Relaxed structures: In2NAs

Films of In2NAs with (11-20) faces were cut to different thicknesses. Each has the bulk's composition, and bare surfaces. Indices refer to the conventional cell of the ordered crystal (P3m1). The in-plane lattice was held at the bulk's, and all atoms relaxed.

The (11-20) surface of In2NAs (P3m1), 3.9 Å film, relaxed in PBEsol (VASP):
8
Lattice="6.5811 0 0 0 6.6904 0 0 0 14.9325" pbc="T T F"
As 0.904 3.55 5.867
In 3.217 3.628 7.015
N 4.287 5.364 7.236
In 6.334 5.299 7.384
In 6.334 1.953 7.549
N 4.287 2.019 7.696
In 3.217 0.283 7.918
As 0.904 0.205 9.066

The (11-20) surface of In2NAs (P3m1), 5.8 Å film, relaxed in PBEsol (VASP):
12
Lattice="6.5811 0 0 0 6.6904 0 0 0 16.865" pbc="T T F"
As 0.83 3.071 6.008
In 6.28 5.301 6.652
N 4.22 5.528 6.763
In 3.219 3.7 6.887
As 0.945 0.07 8.432
In 3.665 0.13 8.432
N 4.148 2.322 8.432
In 6.37 2.422 8.432
In 3.219 3.7 9.978
N 4.22 5.528 10.102
In 6.28 5.301 10.213
As 0.83 3.071 10.857

The (11-20) surface of In2NAs (P3m1), 7.7 Å film, relaxed in PBEsol (VASP):
16
Lattice="6.5811 0 0 0 6.6904 0 0 0 18.7974" pbc="T T F"
As 0.841 3.173 5.812
In 6.284 5.258 6.809
In 3.106 3.648 7.041
N 4.233 5.413 7.047
In 6.324 2.342 8.115
N 4.149 2.283 8.387
As 0.911 0.063 8.538
In 3.635 0.122 8.512
As 0.911 3.409 10.259
In 3.635 3.467 10.285
N 4.149 5.628 10.41
In 6.324 5.687 10.683
In 3.106 0.303 11.757
N 4.233 2.068 11.75
In 6.284 1.913 11.989
As 0.841 6.518 12.985
